Relaxed structures: BiAs2S4

In BiAs2S4, one Bi atom in 4 (site 1 of 2) was replaced by Ge or Te. All runs used one cell of 28 atoms, in which the atoms and the lattice relaxed.

BiAs2S4 (P1), relaxed in r2SCAN+rVV10:
28
Lattice="-4.7889 -6.9232 -0.0943 4.1564 -2.1656 7.1571 -5.1195 4.908 6.8626" pbc="T T T"
Bi -0.094 0 0.172
S -1.731 -1.962 2.135
As -2.14 -5.479 2.485
As 0.276 -2.451 3.063
As -3.113 -3.325 3.337
S 0.273 0.313 4.251
S -3.404 -0.341 4.954
S -1.161 -7.339 5.054
S -2.062 -3.681 5.282
Bi -1.781 1.665 5.251
Bi 0.463 -5.334 5.351
As -5.582 -0.042 5.981
As -3.338 -7.04 6.081
S -5.618 -2.258 6.233
S 1.414 -2.333 6.428
Bi -2.97 -2.091 7.134
S -8.036 -0.051 7.28
S -1.004 -0.126 7.474
S -3.489 3.106 8.332
S -1.246 -3.893 8.432
S -4.607 -4.053 9.098
S -5.008 0.032 9.438
S -2.765 -6.966 9.538
As -0.227 -0.646 9.542
As -2.6 -4.542 10.025
As -1.2 1.508 10.394
S -2.603 -1.777 11.214
S -0.149 1.152 12.339

Ge substituting for Bi (site 1 of 2) in BiAs2S4 (P1), 1 in 4, spin-polarized, relaxed in r2SCAN:
28
Lattice="-4.5872 -7.0957 0.0424 3.6907 -2.1437 7.261 -5.4202 5.2622 7.616" pbc="T T T"
S -3.208 -4.931 0.554
S -2.124 -1.831 2.493
As -2.386 -5.417 2.572
As -0.028 -2.31 3.081
As -3.304 -3.328 3.706
S 0.048 0.307 4.769
S -3.619 -0.245 5.455
S -2.118 -3.664 5.596
Bi -1.924 1.714 5.786
As -2.982 -6.991 6.47
As -5.682 0.112 6.529
S -5.882 -2.054 6.958
S 1.692 -2.113 6.984
Bi -3.101 -2.138 7.519
S -1.092 -0.227 7.935
S -1.783 -3.983 9.044
S -4.285 3.751 8.991
S -5.119 -4.115 9.774
As -0.738 -0.567 10.117
S -5.587 0.505 10.202
S -3.142 -6.982 10.384
As -3.111 -4.527 10.707
As -1.839 1.56 10.919
S -3.201 -1.713 11.872
S -6.685 -2.103 12.576
Bi -5.044 -0.16 12.861
S -0.863 1.307 12.908
Ge -5.997 -4.028 14.559

Ge substituting for Bi (site 1 of 2) in BiAs2S4 (P1), 1 in 4, spin-polarized, relaxed in PBEsol:
28
Lattice="-4.6597 -6.7577 -0.0063 3.9377 -2.115 7.0282 -5.25 4.8948 7.0132" pbc="T T T"
S -2.063 -1.823 2.315
As -2.204 -5.446 2.451
As 0.004 -2.246 3.076
As -3.281 -3.364 3.45
S 0.204 0.292 4.355
S -3.53 -0.288 5.103
Bi 0.41 -5.147 5.174
S -2.162 -3.69 5.394
Bi -1.814 1.662 5.413
As -5.679 0.064 6.135
As -3.127 -6.819 6.181
S -5.741 -2.157 6.404
S 1.619 -2.311 6.575
Bi -3.046 -2.041 7.228
S -0.907 -0.263 7.434
S -8.228 0.053 7.374
S -4.038 3.42 8.395
S -1.348 -3.755 8.584
S -4.728 -3.898 9.091
S -5.266 0.235 9.473
As -0.376 -0.692 9.615
S -2.824 -6.741 9.719
As -2.773 -4.319 10.182
As -1.446 1.49 10.307
S -2.812 -1.617 11.165
S -6.454 -2.259 11.817
S -0.374 1.233 12.258
Ge -5.867 -3.959 13.784

Ge substituting for Bi (site 1 of 2) in BiAs2S4 (P1), 1 in 4, spin-polarized, relaxed in r2SCAN+rVV10:
28
Lattice="-4.5281 -6.9476 0.0077 3.7545 -2.1358 7.1819 -5.2587 5.1289 7.3696" pbc="T T T"
S -3.219 -4.769 0.547
As -2.3 -5.376 2.505
S -2.034 -1.795 2.459
As 0.057 -2.28 3.067
As -3.229 -3.308 3.639
S 0.128 0.277 4.631
S -3.51 -0.276 5.331
S -2.088 -3.646 5.552
Bi -1.842 1.718 5.631
As -2.901 -6.881 6.347
As -5.59 0.12 6.332
S -5.83 -2.038 6.765
S 1.738 -2.152 6.898
Bi -3.044 -2.097 7.46
S -0.993 -0.273 7.733
S -4.042 3.64 8.725
S -1.522 -3.884 8.847
S -4.871 -4.056 9.485
As -0.54 -0.66 9.897
S -5.331 0.433 9.865
S -2.882 -6.898 10.099
As -2.878 -4.462 10.478
As -1.662 1.456 10.649
S -2.98 -1.702 11.548
S -6.419 -2.119 12.227
Bi -4.818 -0.142 12.54
S -0.688 1.196 12.635
Ge -5.717 -3.97 14.214

Te substituting for Bi (site 1 of 2) in BiAs2S4 (P1), 1 in 4, relaxed in r2SCAN:
28
Lattice="-4.6192 -6.991 -0.1266 3.924 -2.0868 7.4522 -5.5131 5.4105 7.7637" pbc="T T T"
Te -4.25 -6.74 0.226
S -2.697 -4.84 0.639
S -1.897 -1.65 2.59
As -2.03 -5.381 2.75
As -3.101 -3.256 3.644
As 0.128 -1.808 3.582
S 0.101 0.31 4.557
S -1.07 -7.281 5.259
S -3.734 -0.201 5.338
Bi -2.333 1.973 5.44
S -2.056 -3.608 5.588
As -3.164 -7.08 6.302
As -5.73 0.172 6.566
S 1.362 -2.246 6.683
S -5.876 -2 6.995
Bi -3.073 -2.009 7.449
S -1.435 0.142 8.051
S -1.612 -3.725 9.07
S -4.066 3.981 9.524
S -4.979 -3.834 9.918
As -0.812 -0.423 10.106
S 1.433 0.162 10.249
S -5.379 0.651 10.47
As -2.936 -4.375 10.663
As -1.642 1.684 11.208
S -3.144 -1.617 12.216
Bi -4.949 0.152 13.001
S -0.612 1.357 13.146

Te substituting for Bi (site 1 of 2) in BiAs2S4 (P1), 1 in 4, relaxed in PBEsol:
28
Lattice="-4.6832 -6.7107 -0.1155 4.0733 -2.0711 7.0836 -5.2841 4.9924 7.043" pbc="T T T"
Te -4.709 -6.508 0.046
S -1.914 -1.717 2.253
As -2.104 -5.375 2.509
As 0.08 -2.07 3.252
As -3.187 -3.238 3.382
S 0.224 0.298 4.262
S -1.142 -7.134 4.923
S -3.534 -0.281 4.986
Bi -1.947 1.784 5.177
S -2.079 -3.602 5.318
As -5.64 0.093 6.064
As 1.338 -0.152 6.22
S 1.449 -2.382 6.308
S -5.722 -2.115 6.382
Bi -2.998 -1.979 7.164
S -8.111 0.213 7.418
S -0.978 -0.064 7.457
S -1.24 -3.584 8.557
S -3.863 3.548 8.621
S -4.638 -3.734 9.108
S -2.767 -6.631 9.49
S -5.207 0.373 9.513
As -0.328 -0.614 9.59
As -2.671 -4.183 10.138
As -1.303 1.558 10.438
S -2.715 -1.573 11.185
Bi -4.785 -0.131 12.129
S -0.185 1.312 12.344

Te substituting for Bi (site 1 of 2) in BiAs2S4 (P1), 1 in 4, relaxed in r2SCAN+rVV10:
28
Lattice="-4.6558 -6.919 -0.2178 4.0835 -2.0495 7.2586 -5.1201 5.1777 7.1991" pbc="T T T"
S -2.928 -4.625 0.561
S -1.766 -1.634 2.319
As -1.996 -5.306 2.538
As 0.22 -1.825 3.36
As -3.018 -3.175 3.457
S 0.265 0.344 4.34
S -0.989 -7.176 4.939
S -3.457 -0.321 5.075
Bi -2.04 1.846 5.243
S -1.967 -3.576 5.395
As -3.07 -7.028 6.03
As -5.556 0.045 6.096
S 1.519 -2.268 6.44
S -5.729 -2.13 6.482
Te -9.228 -1.55 7.095
Bi -2.918 -2.029 7.297
S -1.133 0 7.676
S -1.247 -3.747 8.633
S -3.464 3.792 8.855
S -4.64 -3.92 9.373
S -2.767 -6.822 9.604
S -4.927 0.504 9.616
As -0.352 -0.597 9.696
As -2.604 -4.419 10.209
As -1.298 1.492 10.692
S -2.676 -1.701 11.435
Bi -4.518 0.07 12.188
S -0.376 1.1 12.683
